Relaxed structures: Pt3Se4Te2

In Pt3Se4Te2, one Te atom in 8 (site 2 of 2) was replaced by S or Sb. All runs used one cell of 36 atoms, in which the atoms and the lattice relaxed.

Pt3Se4Te2 (R3), relaxed in r2SCAN+D3(BJ) (VASP):
{"group": "R3", "cell": {"a": 6.656, "c": 15.515}, "sites": [["Pt", "9b", 0.0009, 0.6724, 0.6685], ["Se", "3a", 0, 0, 0.5875], ["Se", "9b", 0.0074, 0.3353, 0.0838], ["Te", "3a", 0, 0, 0.2451], ["Te", "3a", 0, 0, 0.9104]]}

Pt3Se4Te2 (R3), relaxed in rev-vdW-DF2 (VASP):
{"group": "R3", "cell": {"a": 6.727, "c": 15.208}, "sites": [["Pt", "9b", 0.0012, 0.6727, 0.6686], ["Se", "3a", 0, 0, 0.5852], ["Se", "9b", 0.0072, 0.3353, 0.0858], ["Te", "3a", 0, 0, 0.2431], ["Te", "3a", 0, 0, 0.9084]]}

S substituting for Te (site 2 of 2) in Pt3Se4Te2 (R3), 1 in 8, relaxed in r2SCAN+D3(BJ) (VASP):
{"group": "R3", "cell": {"a": 13.225, "c": 15.616}, "sites": [["Pt", "9b", 0.0015, 0.1631, 0.6622], ["Pt", "9b", 0.0026, 0.1663, 0.3341], ["Pt", "9b", 0.0036, 0.6692, 0.6648], ["Pt", "9b", 0.167, 0.4956, 0.6669], ["S", "3a", 0, 0, 0.733], ["Se", "3a", 0, 0, 0.4145], ["Se", "9b", 0.0036, 0.3337, 0.2533], ["Se", "9b", 0.0053, 0.839, 0.9171], ["Se", "9b", 0.0055, 0.5032, 0.4128], ["Se", "9b", 0.1656, 0.6699, 0.9182], ["Se", "9b", 0.1671, 0.6684, 0.2449], ["Te", "3a", 0, 0, 0.0904], ["Te", "9b", 0.0005, 0.4997, 0.7566], ["Te", "9b", 0.1679, 0.8285, 0.423]]}

S substituting for Te (site 2 of 2) in Pt3Se4Te2 (R3), 1 in 8, relaxed in rev-vdW-DF2 (VASP):
{"group": "R3", "cell": {"a": 13.373, "c": 15.25}, "sites": [["Pt", "9b", 0.0017, 0.1629, 0.6634], ["Pt", "9b", 0.0029, 0.1665, 0.3333], ["Pt", "9b", 0.004, 0.6693, 0.6646], ["Pt", "9b", 0.1673, 0.4956, 0.6664], ["S", "3a", 0, 0, 0.7363], ["Se", "3a", 0, 0, 0.4159], ["Se", "9b", 0.0043, 0.3349, 0.2513], ["Se", "9b", 0.0045, 0.5028, 0.4159], ["Se", "9b", 0.0052, 0.8387, 0.9143], ["Se", "9b", 0.1652, 0.6699, 0.9154], ["Se", "9b", 0.1673, 0.1656, 0.5769], ["Te", "3a", 0, 0, 0.0924], ["Te", "9b", 0.0004, 0.4992, 0.7584], ["Te", "9b", 0.167, 0.8285, 0.4253]]}

Sb substituting for Te (site 2 of 2) in Pt3Se4Te2 (R3), 1 in 8, relaxed in r2SCAN+D3(BJ) (VASP):
{"group": "R3", "cell": {"a": 13.325, "c": 15.331}, "sites": [["Pt", "9b", 0.001, 0.6644, 0.3314], ["Pt", "9b", 0.003, 0.17, 0.667], ["Pt", "9b", 0.164, 0.0001, 0.3309], ["Pt", "9b", 0.1672, 0.4981, 0.6638], ["Sb", "3a", 0, 0, 0.759], ["Se", "3a", 0, 0, 0.4132], ["Se", "9b", 0.0001, 0.83, 0.2484], ["Se", "9b", 0.0025, 0.8365, 0.9141], ["Se", "9b", 0.007, 0.336, 0.913], ["Se", "9b", 0.1636, 0.1605, 0.5858], ["Se", "9b", 0.1671, 0.3343, 0.7463], ["Te", "3a", 0, 0, 0.09], ["Te", "9b", 0.0003, 0.5001, 0.7548], ["Te", "9b", 0.0004, 0.4991, 0.0903]]}

Sb substituting for Te (site 2 of 2) in Pt3Se4Te2 (R3), 1 in 8, relaxed in rev-vdW-DF2 (VASP):
{"group": "R3", "cell": {"a": 13.455, "c": 15.128}, "sites": [["Pt", "9b", 0.0011, 0.6644, 0.3314], ["Pt", "9b", 0.0029, 0.1701, 0.6661], ["Pt", "9b", 0.1638, 0, 0.331], ["Pt", "9b", 0.1672, 0.498, 0.6642], ["Sb", "3a", 0, 0, 0.7595], ["Se", "3a", 0, 0, 0.4154], ["Se", "9b", 0.0025, 0.8365, 0.913], ["Se", "9b", 0.0072, 0.336, 0.9115], ["Se", "9b", 0.1634, 0.6668, 0.9135], ["Se", "9b", 0.1638, 0.161, 0.5835], ["Se", "9b", 0.1666, 0.3336, 0.7483], ["Te", "3a", 0, 0, 0.0921], ["Te", "9b", 0.0002, 0.5002, 0.7568], ["Te", "9b", 0.1656, 0.3334, 0.4251]]}
